Crystal record: BaSrAg4O4 (I-4m2)

BaSrAg4O4 was built from BaAg2O2 (I41/amd) by replacing 50% of the Ba by Sr in an ordered pattern.

We optimised the atoms and lattice with plane-wave PBEsol in GPAW, keeping the symmetry. We then ran the hybrid HSE06@PBE (GPAW) and r2SCAN (VASP) on the result. For comparison we relaxed it with the machine-learned potential MACE-MPA-0.

Computing times, on virtual CPUs of a shared server
Method | k-points | One run
PBEsol (GPAW) | 6×6×6 | 2.3 min on 6 CPUs
r2SCAN (VASP) | 6×6×6 | not given
HSE06@PBE (GPAW) | 4×4×4 | 11 min on 8 CPUs
MACE-MPA-0 | n/a | under 1 s on 1 CPU
One run is the wall time to compute the 10-atom cell from scratch, at fixed geometry with those k-points, plus any analysis of its bands, orbitals and charges, which differs between methods.

The crystal is tetragonal, I-4m2 (No. 119), with a = 5.719 Å, c = 10.596 Å. Its sites are O 4f (1/2, 0, 0.0079), 4e (0, 0, 0.2729); Ag 8i (0, 0.250, 0.1318); Sr 2b (0, 0, 1/2); Ba 2d (1/2, 0, 1/4). Ba has 6 O at 2.57 to 2.87 Å; Sr has 6 O at 2.41 to 2.86 Å.

At 0 K, MACE-MPA-0 finds it unstable, with imaginary vibration at the zone centre (down to 72i cm⁻¹).

Band gap (eV): PBEsol gives 1.60, HSE06@PBE gives 2.85, r2SCAN gives 1.99
Formation energy (eV/atom): PBEsol gives −1.142, MACE-MPA-0 gives −1.237
Volume per atom (Å³): PBEsol gives 17.33, MACE-MPA-0 gives 18.67
Harmonic-mean electron mass (m_e): PBEsol gives 0.537
Harmonic-mean hole mass (m_e): PBEsol gives 0.51

In PBEsol the gap is direct; the valence edge is mainly Ag d and O p.